Trigonal Ca3Sc4O9 from first principles

This crystal was modelled from Ba3Lu4O9 (R3) by replacing Lu by Sc, then replacing Ba by Ca.

How was it computed?
Structure relaxed by HSE06 in our DFT code. Also run on that structure: G0W0@HSE06 (VASP). Relaxed separately: r2SCAN (our DFT code).

Computing times, on virtual CPUs of a shared AMD EPYC server
Method | k-points | One run
HSE06 (our DFT code) | 3×3×3 | 72 s on 1 CPU
r2SCAN (our DFT code) | 5×5×5 | 58 s on 1 CPU
r2SCAN+rVV10 (our DFT code) | 5×5×5 | 28 s on 1 CPU
M06-SX (VASP) | 3×3×3 | not given
G0W0@HSE06 (VASP) | 2×2×2 | not given
evGW@r2SCAN (VASP) | 2×2×2 | not given
One run is the wall time to compute the 16-atom cell from scratch, at fixed geometry with those k-points, plus any analysis of its bands, orbitals and charges, which differs between methods. Semilocal runs correct the energies, forces and stresses of HSE06 (our DFT code) for a coarse k-mesh, and a single run's time leaves them out.

A machine-learned potential finds that this structure, once disturbed, distorts and gains at least 40 meV per atom. The G0W0@HSE06 gap is rough, as its basis and k-mesh aren't fully converged. The HSE06 k-mesh is coarse, which can put its gap about 0.05 eV off.

Where are the atoms?
data_Ca3Sc4O9
_symmetry_space_group_name_H-M 'R-3'
_symmetry_Int_Tables_number 148
_cell_length_a 5.537
_cell_length_b 5.537
_cell_length_c 23.404
_cell_angle_alpha 90
_cell_angle_beta 90
_cell_angle_gamma 120
loop_
_atom_site_label
_atom_site_fract_x
_atom_site_fract_y
_atom_site_fract_z
O1 0 0.5 0
O2 0.3196 0.0563 0.2212
Ca1 0 0 0.4117
Ca2 0 0 0
Sc1 0 0 0.2798
Sc2 0 0 0.156

What does the calculation predict?
Property | HSE06 | G0W0@HSE06 | r2SCAN
Band gap (eV) | 5.32 | 5.78 | 4.34
Formation energy (eV/atom) | −3.383 | n/a | −3.535
Volume per atom (Å³) | 12.95 | n/a | 12.97
Harmonic-mean electron mass (m_e) | n/a | n/a | 1.033
Harmonic-mean hole mass (m_e) | n/a | n/a | 1.18

In HSE06 the gap is direct. evGW@r2SCAN tends to overestimate gaps. The self-consistent evGW@r2SCAN in the program VASP gives a band gap of 6.50 eV.

What is known of its stability?
At 0 K, HSE06 finds it unstable, with imaginary vibration at the zone centre (down to 219i cm⁻¹).